Computed properties of KGdCr2O6 (P4/mmm)

KGdCr2O6 was derived from KGdMo2O6 (P4/mmm; itself made from SrMoO3 by substitution) by replacing Mo by Cr.

VASP relaxed the cell in PBE, with PBE PAW potentials (O, K_sv, Cr_pv, Gd), a 520 eV cutoff, Gaussian smearing of 0.1 eV. A copy was also relaxed with the machine-learned potential PET-OMat-S.

Computing times, on virtual CPUs of a shared server
Method | k-points | One run
PBE (VASP) | 8×8×4 | 6.1 min on 12 CPUs
PET-OMat-S | n/a | under 1 s on 1 CPU
One run is the wall time to compute the 10-atom cell from scratch, at fixed geometry with those k-points, plus any analysis of its bands, orbitals and charges, which differs between methods.

A machine-learned potential finds that this structure, once disturbed, distorts and gains at least 14 meV per atom. The density of states is a broadened average over interpolated bands, and can be 20% or more from the value at the Fermi level itself. PBE often misses the gap of magnetic compounds like this one. PBE: Without U the 4f levels lie too near the Fermi level. The spins were started parallel, and another order may lie lower.

data_KGdCr2O6
_symmetry_space_group_name_H-M 'P4/mmm'
_symmetry_Int_Tables_number 123
_cell_length_a 3.866
_cell_length_b 3.866
_cell_length_c 7.45
_cell_angle_alpha 90
_cell_angle_beta 90
_cell_angle_gamma 90
loop_
_atom_site_label
_atom_site_fract_x
_atom_site_fract_y
_atom_site_fract_z
O1 0 0 0
O2 0 0.5 0.2776
O3 0 0 0.5
K1 0.5 0.5 0
Cr1 0 0 0.2453
Gd1 0.5 0.5 0.5

Property | PBE | PET-OMat-S
Formation energy (eV/atom) | −2.256 | n/a
Spin moment per atom (μB) | 1.10 | n/a
Volume per atom (Å³) | 11.13 | 11.40
Bulk modulus (GPa) | n/a | 155
Density of states at E_F (states/eV per atom) | 0.43 | n/a

It has no band gap in PBE, and the states at the Fermi level are mainly Cr d and O p.

At 0 K, PET-OMat-S finds it unstable, with imaginary vibration at the zone centre (down to 55i cm⁻¹).